Ba2Ag2CS (P-6m2)

This crystal was modelled from Ba2Ag2CSe (P-6m2; itself made from BaAgSb by substitution) by replacing Se by S.

How was it computed?
VASP relaxed the cell in PBEsol, with PBE PAW potentials (C, S, Ag, Ba_sv), a 520 eV cutoff, Gaussian smearing of 0.1 eV. A copy was also relaxed with the machine-learned potential PET-OMAD-S.

Computing times, on virtual CPUs of a shared server
Method | k-points | One run
PBEsol (VASP) | 10×10×4 | 1.8 min on 1 CPU
LAK (VASP) | 10×10×4 | 5.8 min on 1 CPU
PET-OMAD-S | n/a | under 1 s on 1 CPU
One run is the wall time to compute the 6-atom cell from scratch, at fixed geometry with those k-points, plus any analysis of its bands, orbitals and charges, which differs between methods.

The density of states is a broadened average over interpolated bands, and can be 20% or more from the value at the Fermi level itself. The orbitals' densities at the program's own Fermi level add up to more than the PBEsol density of states. Two such values in three are over 10% too low, and some by half. The formation energy's elemental references include diamond-cubic C and the S8 molecule.

Where are the atoms?
The crystal is hexagonal (P-6m2). Its primitive cell in JSON:
{"lattice_angstrom": [[4.2649, 0.0, 0.0], [-2.1324, 3.6935, 0.0], [0.0, 0.0, 8.814]], "species": ["C", "S", "Ag", "Ag", "Ba", "Ba"], "fractional": [[0.6667, 0.3333, 0.0], [0.3333, 0.6667, 0.5], [0.6667, 0.3333, 0.5], [0.3333, 0.6667, 0.0], [0.0, 0.0, 0.784], [0.0, 0.0, 0.216]]}

What does the calculation predict?
Property | PBEsol | PET-OMAD-S
Formation energy (eV/atom) | −0.086 | −0.083
Volume per atom (Å³) | 23.14 | 23.05
Bulk modulus (GPa) | n/a | 54
Density of states at E_F (states/eV per atom) | 0.12 | n/a
Highest phonon at Γ (cm⁻¹) | n/a | 238

It has no band gap in PBEsol.

What is known of its stability?
At 0 K, local-orbital revPBE+D3(BJ) in the program CP2K finds no imaginary vibration at the zone centre, though PET-OMAD-S finds it unstable, with imaginary vibration in a supercell of 24 atoms (down to 100i cm⁻¹).